Relaxed structures: MgLa3Y2

Films of MgLa3Y2 were cut with (110) or (101) faces. Each has the bulk's composition, and bare surfaces. Indices refer to the conventional cell of the ordered crystal (P4/mmm). On the tetragonal axes of the simpler crystal in which Mg and Y aren't told apart, (110) is of the type {110} and (101) is of the type {301}. The in-plane lattice was held at the bulk's, and all atoms relaxed.

The (110) surface of MgLa3Y2 (P4/mmm), 10.3 Å film, relaxed in PBEsol (VASP):
24
Lattice="14.5661 0 0 0 5.1243 0 0 0 20.7334" pbc="T T F"
Mg 7.283 0 6.645
La 5.059 2.562 6.6
La 9.508 2.562 6.6
Y 2.481 0 6.706
Y 12.085 0 6.706
La 0 2.562 6.676
La 0 0 9.052
La 4.981 0 9.063
La 9.585 0 9.063
Y 2.523 2.562 9.063
Mg 7.283 2.562 9.133
Y 12.043 2.562 9.063
Mg 7.283 0 11.6
Y 2.523 0 11.67
Y 12.043 0 11.67
La 0 2.562 11.682
La 4.981 2.562 11.671
La 9.585 2.562 11.671
Y 2.481 2.562 14.027
Y 12.085 2.562 14.027
La 0 0 14.058
La 5.059 0 14.133
La 9.508 0 14.133
Mg 7.283 2.562 14.088

The (101) surface of MgLa3Y2 (P4/mmm), 10.6 Å film, relaxed in PBEsol (VASP):
18
Lattice="15.0099 0 0 0 3.6234 0 0 0 22.5063" pbc="T T F"
La 9.333 0 6.786
Y 1.976 1.812 6.881
Mg 6.387 1.812 7.421
La 13.981 0 7.642
La 3.919 0 9.053
Y 11.207 1.812 9.091
La 8.226 0 9.769
Y 1.011 1.812 10.051
La 13.199 0 11.253
Mg 5.694 1.812 11.253
Y 10.377 1.812 12.456
La 3.162 0 12.737
Y 0.181 1.812 13.415
La 7.469 0 13.453
La 12.417 0 14.864
Mg 5.001 1.812 15.085
Y 9.412 1.812 15.626
La 2.055 0 15.72
